Computed properties of La3AuZn2 (P4/mmm)

The starting structure is a calculated one from the Alexandria database (agm003438055).

Our DFT code relaxed the cell in r2SCAN, with our DFT code's soft PAW datasets, plane waves to 500 eV, Gaussian smearing of 0.1 eV. A copy was also relaxed with the hybrid HSE06 (our DFT code).

Computing times, on virtual CPUs of a shared Intel Xeon server
Method | k-points | One run
r2SCAN (our DFT code) | 9×9×3 | 48 s on 1 CPU
r2SCAN+D3(BJ)-ATM (our DFT code) | 9×9×3 | 31 s on 1 CPU
HSE06 (our DFT code) | 7×7×3 | 1.9 min on 2 CPUs
HSE12 (our DFT code) | 7×7×3 | 93 s on 2 CPUs
One run is the wall time to compute the 6-atom cell from scratch, at fixed geometry with those k-points, plus any analysis of its bands, orbitals and charges, which differs between methods.

The plasma energy is the unscreened one, from the bands' slopes on the Fermi surface, which was sampled on a fine grid of its own, and not on the k-mesh. It is not the plasmon's energy, which is shifted by transitions between bands. Among metals that have been measured, Drude fits to optical data mostly come within 10% of such values for simple and noble metals. They are up to about 40% lower for transition metals and their compounds, and lower still for strongly correlated ones. The mean over directions is a root mean square. Spin-orbit coupling can matter with Au: in tests on metals with 5d elements, it lowered the plasma energy by 5% typically and 17% at most. The product ρλ of resistivity and mean free path follows from the Fermi surface alone, which was sampled on a fine grid of its own, and not on the k-mesh. It assumes one mean free path λ for all electrons, and gives neither ρ nor λ by itself. The smaller it is, the less resistivity a thin film's or wire's surfaces add. As a guide to real films it is rough: among metals that have been measured, fits to resistivity against thickness match it for some, and are larger for most, at times tenfold. The mean over directions is a harmonic one. Spin-orbit coupling can matter with Au: in tests on W and Pt, it raised ρλ by 10 to 25%. HSE06 tends to make a metal's bands too wide and its moments too large, so a GGA is often nearer to measurement.

The crystal is tetragonal (P4/mmm). Its primitive cell in POSCAR format:
La3AuZn2
1.0
3.7808 0 0
0 3.7808 0
0 0 11.1526
Zn La Au
2 3 1
Direct
0.5 0.5 0.1596
0.5 0.5 0.8404
0 0 0
0 0 0.3321
0 0 0.6679
0.5 0.5 0.5

At 0 K, PBEsol in our DFT code finds an imaginary vibration in a supercell of 192 atoms, which may only come from too few k-points, though HSE06 finds no imaginary vibration at the zone centre.

Property | r2SCAN | HSE06
Formation energy (eV/atom) | −0.504 | −0.491
Volume per atom (Å³) | 26.57 | 27.12
Drude plasma energy (mean over directions), in eV | 4.06 | n/a
Resistivity times mean free path, ρλ (mean over directions), in 10⁻¹⁶ Ω m² | 17.1 | n/a

It has no band gap in r2SCAN, and the states at the Fermi level are mainly La d. It has none in HSE06 or HSE12 either. VdW-DF2 in the program VASP disagrees on the volume per atom, giving 29.32 Å³. LDA in the program VASP disagrees on the volume per atom, giving 24.50 Å³.